Relaxed structures: Ge3N4

In Ge3N4, one N atom in 16 (site 1 of 2) was replaced by C, O or Se. All runs used one cell of 28 atoms, in which the atoms and the lattice relaxed.

C substituting for N (site 1 of 2) in Ge3N4 (P63/m), 1 in 16, spin-polarized, relaxed in PBEsol (VASP):
28
Lattice="0 0 6.1959 8.082 0.026 0 -4.0185 6.9707 0" pbc="T T T"
Ge 5.439 1.19 1.009
Ge 2.32 1.665 1.009
C -1.12 2.296 1.009
N 4.016 2.344 1.009
Ge 4.312 4.155 1.009
N 2.616 4.891 1.009
N -1.478 6.793 1.009
N 5.477 0.192 2.566
N 1.475 2.151 2.569
Ge -0.243 2.846 2.584
N 0.022 4.667 2.582
N 5.195 4.667 2.551
Ge 1.728 5.338 2.564
Ge -1.426 5.792 2.559
Ge 5.515 1.205 4.107
Ge 2.36 1.659 4.107
N -1.089 2.289 4.107
N 4.067 2.337 4.107
Ge 4.335 4.152 4.107
N 2.635 4.883 4.107
N -1.498 6.79 4.107
N 5.477 0.192 5.647
N 1.475 2.151 5.645
Ge -0.243 2.846 5.629
N 0.022 4.667 5.632
Ge 1.728 5.338 5.649
N 5.195 4.667 5.662
Ge -1.426 5.792 5.655

O substituting for N (site 1 of 2) in Ge3N4 (P63/m), 1 in 16, relaxed in PBEsol (VASP):
28
Lattice="0 0 6.2137 8.089 0.0064 0 -4.0389 6.9997 0" pbc="T T T"
Ge 5.397 1.147 1.012
Ge 2.318 1.67 1.012
O -1.153 2.284 1.012
N 4.026 2.356 1.012
Ge 4.311 4.177 1.012
N 2.602 4.886 1.012
N -1.446 6.828 1.012
N 5.528 0.183 2.572
N 1.447 2.123 2.572
Ge -0.251 2.863 2.601
N 0.008 4.679 2.57
N 5.179 4.691 2.559
Ge 1.725 5.344 2.573
Ge -1.44 5.818 2.565
Ge 5.5 1.198 4.119
Ge 2.35 1.65 4.119
N -1.123 2.319 4.119
N 4.06 2.335 4.119
Ge 4.332 4.156 4.119
N 2.618 4.867 4.119
N -1.482 6.811 4.119
Ge -0.251 2.863 5.637
N 5.528 0.183 5.666
N 1.447 2.123 5.666
N 0.008 4.679 5.667
N 5.179 4.691 5.678
Ge 1.725 5.344 5.664
Ge -1.44 5.818 5.672

Se substituting for N (site 1 of 2) in Ge3N4 (P63/m), 1 in 16, relaxed in PBEsol (VASP):
28
Lattice="0 0 6.3617 8.2924 -0.0067 0 -4.1478 6.8742 0" pbc="T T T"
Ge 4.892 0.813 1.036
Se 7.396 1.371 1.036
Ge 2.26 1.813 1.036
N 4.019 2.395 1.036
Ge 4.405 4.192 1.036
N 2.651 4.863 1.036
N -1.204 6.812 1.036
N -0.007 4.549 2.622
N 5.297 4.722 2.597
Ge 1.747 5.202 2.648
Ge -1.426 5.74 2.642
N 5.415 0.12 2.701
N 1.611 2.243 2.732
Ge -0.164 2.743 2.757
Ge 5.607 1.169 4.217
Ge 2.538 1.7 4.217
N -1.093 2.16 4.217
N 4.241 2.385 4.217
Ge 4.456 4.219 4.217
N 2.711 4.892 4.217
N -1.512 6.718 4.217
N 5.415 0.12 5.732
N 1.611 2.243 5.701
Ge -0.164 2.743 5.676
N -0.007 4.549 5.811
N 5.297 4.722 5.836
Ge 1.747 5.202 5.785
Ge -1.426 5.74 5.792
